Tetragonal SrCuBi from first principles

The starting structure is a calculated one from the Alexandria database (agm003061946).

Method
VASP relaxed the cell in PBEsol, with PBE PAW potentials (Cu, Sr_sv, Bi_d), a 500 eV cutoff, Gaussian smearing of 0.1 eV. A copy was also relaxed with the machine-learned potential SevenNet-0, r2SCAN (VASP) and MS-B86bl (VASP).

Computing times, on virtual CPUs of a shared Intel Xeon server
Method | k-points | One run
PBEsol (VASP) | 8×8×6 | 3.6 min on 1 CPU
r2SCAN (VASP) | 8×8×6 | 2.7 min on 6 CPUs
MS-B86bl (VASP) | 8×8×6 | 3.7 min on 8 CPUs
HSE06 (VASP) | 5×5×3 | 4.7 min on 16 CPUs
SevenNet-0 | n/a | under 1 s on 1 CPU
One run is the wall time to compute the 6-atom cell from scratch, at fixed geometry with those k-points, plus any analysis of its bands, orbitals and charges, which differs between methods.

MS-B86bl is a meta-GGA “made simple”, meant for molecules on metals.

Structure
The crystal is tetragonal, P4/nmm (No. 129, origin choice 1), with a = 4.697 Å, c = 7.162 Å. Its sites are Cu 2a (0, 0, 0); Sr 2c (1/2, 0, 0.296); Bi 2c (0, 1/2, 0.214).

Properties
Formation energy (eV/atom): PBEsol gives −0.494, SevenNet-0 gives −0.465, r2SCAN gives −0.571, MS-B86bl gives −0.484
Volume per atom (Å³): PBEsol gives 26.34, SevenNet-0 gives 28.01, r2SCAN gives 27.25, MS-B86bl gives 27.62
Bulk modulus (GPa): PBEsol gives 44
Shear modulus (GPa): PBEsol gives 23
Debye temperature from elasticity (K): PBEsol gives 196
Highest TO phonon at Γ (cm⁻¹): PBEsol gives 138, SevenNet-0 gives 125, r2SCAN gives 128

It has no band gap in PBEsol. The hybrid PBEsol0 in the program VASP has no result, as it ends with partly filled bands, in which exact exchange at long range can trap a run.

Experiment
A sample of this composition has been made, with a cell that fits P63/mmc (Eisenmann et al., 1974).

Stability
At 0 K, PBEsol finds no imaginary vibration at the zone centre, though r2SCAN finds it unstable, with imaginary vibration at the zone centre (down to 30i cm⁻¹).